Relaxed structures: CsNaF2

In CsNaF2, every Cs atom was replaced by K or Rb. Each began in the structure of CsNaF2, and the atoms and the lattice relaxed within its symmetry.

CsNaF2 (R-3m), relaxed in PBE+D4 (CP2K):
{"group": "R-3m", "cell": {"a": 3.826, "c": 19.097}, "sites": [["Cs", "3b", 0, 0, 0.5], ["F", "6c", 0, 0, 0.2684], ["Na", "3a", 0, 0, 0]]}

KNaF2 (R-3m), relaxed in PBE (VASP):
{"group": "R-3m", "cell": {"a": 3.565, "c": 17.716}, "sites": [["F", "6c", 0, 0, 0.2602], ["K", "3b", 0, 0, 0.5], ["Na", "3a", 0, 0, 0]]}

KNaF2 (R-3m), relaxed in PBE+D4 (CP2K):
{"group": "R-3m", "cell": {"a": 3.558, "c": 17.647}, "sites": [["F", "6c", 0, 0, 0.2598], ["K", "3b", 0, 0, 0.5], ["Na", "3a", 0, 0, 0]]}

RbNaF2 (R-3m), relaxed in PBE (VASP):
{"group": "R-3m", "cell": {"a": 3.669, "c": 18.428}, "sites": [["F", "6c", 0, 0, 0.2642], ["Na", "3a", 0, 0, 0], ["Rb", "3b", 0, 0, 0.5]]}

RbNaF2 (R-3m), relaxed in PBE+D4 (CP2K):
{"group": "R-3m", "cell": {"a": 3.672, "c": 18.379}, "sites": [["F", "6c", 0, 0, 0.2641], ["Na", "3a", 0, 0, 0], ["Rb", "3b", 0, 0, 0.5]]}

RbNaF2 (R-3m), held on the lattice of CsNaF2, relaxed in PBE (VASP):
{"group": "R-3m", "cell": {"a": 3.806, "c": 19.233}, "sites": [["F", "6c", 0, 0, 0.2623], ["Na", "3a", 0, 0, 0], ["Rb", "3b", 0, 0, 0.5]]}

RbNaF2 (R-3m), held on the lattice of CsNaF2, relaxed in PBE+D4 (CP2K):
{"group": "R-3m", "cell": {"a": 3.826, "c": 19.098}, "sites": [["F", "6c", 0, 0, 0.2621], ["Na", "3a", 0, 0, 0], ["Rb", "3b", 0, 0, 0.5]]}
